Relaxed structures: SiO2

In SiO2, every Si atom was replaced by C, Ti, Ge or Sn. Each began in the structure of SiO2, and the atoms and the lattice relaxed within its symmetry.

CO2 (P41212), relaxed in LDA:
{"group": "P4_12_12", "cell": {"a": 3.978, "c": 5.509}, "sites": [["C", "4a", 0.1844, 0.8156, 0.25], ["O", "8b", 0.1608, 0.2269, 0.7891]]}

GeO2 (P41212), relaxed in LDA:
{"group": "P4_12_12", "cell": {"a": 4.842, "c": 7.059}, "sites": [["Ge", "4a", 0.1671, 0.8329, 0.25], ["O", "8b", 0.1838, 0.2235, 0.7884]]}

SnO2 (P42/mnm), relaxed in LDA:
{"group": "P4_2/mnm", "cell": {"a": 4.724, "c": 3.19}, "sites": [["O", "4g", 0.1939, 0.8061, 0], ["Sn", "2b", 0, 0, 0.5]]}
